Relaxed structures: CsSnClI2

Superlattices of CsSnClI2 and CsSnClBr2 were built with (001) interfaces. Each has n planes of I and then n of Br, and n was varied. Indices refer to the conventional cell of the ordered crystal (P4/mmm). Each stands free: its atoms and lattice relaxed, so the two kinds of layer share one in-plane lattice. The two pure crystals are given unstrained, in the same structure.

CsSnClI2 (P4/mmm), unstable to distortion according to a learned potential, relaxed in r2SCAN (VASP):
{"group": "P4/mmm", "cell": {"a": 6.291, "c": 5.514}, "sites": [["Cl", "1b", 0, 0, 0.5], ["Cs", "1d", 0.5, 0.5, 0.5], ["I", "2f", 0, 0.5, 0], ["Sn", "1a", 0, 0, 0]]}

CsSnClIBr (P4/mmm), 1 + 1 superlattice, unstable to distortion according to a learned potential, relaxed in r2SCAN (VASP):
{"group": "P4/mmm", "cell": {"a": 6.096, "c": 11.044}, "sites": [["Br", "2f", 0, 0.5, 0], ["Cl", "2g", 0, 0, 0.2477], ["Cs", "2h", 0.5, 0.5, 0.2358], ["I", "2e", 0, 0.5, 0.5], ["Sn", "1a", 0, 0, 0], ["Sn", "1b", 0, 0, 0.5]]}

CsSnClIBr (P4/mmm), 1 + 1 superlattice, unstable to distortion according to a learned potential, relaxed in PBE (VASP):
{"group": "P4/mmm", "cell": {"a": 6.164, "c": 11.159}, "sites": [["Br", "2f", 0, 0.5, 0], ["Cl", "2g", 0, 0, 0.2475], ["Cs", "2h", 0.5, 0.5, 0.2363], ["I", "2e", 0, 0.5, 0.5], ["Sn", "1a", 0, 0, 0], ["Sn", "1b", 0, 0, 0.5]]}

CsSnClIBr (P4/mmm), 2 + 2 superlattice, unstable to distortion according to a learned potential, relaxed in r2SCAN (VASP):
{"group": "P4/mmm", "cell": {"a": 6.095, "c": 22.134}, "sites": [["Br", "4i", 0, 0.5, 0.1232], ["Cl", "1a", 0, 0, 0], ["Cl", "1b", 0, 0, 0.5], ["Cl", "2g", 0, 0, 0.2476], ["Cs", "1c", 0.5, 0.5, 0], ["Cs", "1d", 0.5, 0.5, 0.5], ["Cs", "2h", 0.5, 0.5, 0.2387], ["I", "4i", 0, 0.5, 0.3713], ["Sn", "2g", 0, 0, 0.1247], ["Sn", "2g", 0, 0, 0.3748]]}

CsSnClIBr (P4/mmm), 2 + 2 superlattice, unstable to distortion according to a learned potential, relaxed in PBE (VASP):
{"group": "P4/mmm", "cell": {"a": 6.162, "c": 22.369}, "sites": [["Br", "4i", 0, 0.5, 0.1234], ["Cl", "1a", 0, 0, 0], ["Cl", "1b", 0, 0, 0.5], ["Cl", "2g", 0, 0, 0.2474], ["Cs", "1c", 0.5, 0.5, 0], ["Cs", "1d", 0.5, 0.5, 0.5], ["Cs", "2h", 0.5, 0.5, 0.2387], ["I", "4i", 0, 0.5, 0.3715], ["Sn", "2g", 0, 0, 0.1247], ["Sn", "2g", 0, 0, 0.3749]]}

CsSnClBr2 (P4/mmm), unstable to distortion according to a learned potential, relaxed in r2SCAN (VASP):
{"group": "P4/mmm", "cell": {"a": 5.857, "c": 5.536}, "sites": [["Br", "2f", 0, 0.5, 0], ["Cl", "1b", 0, 0, 0.5], ["Cs", "1d", 0.5, 0.5, 0.5], ["Sn", "1a", 0, 0, 0]]}
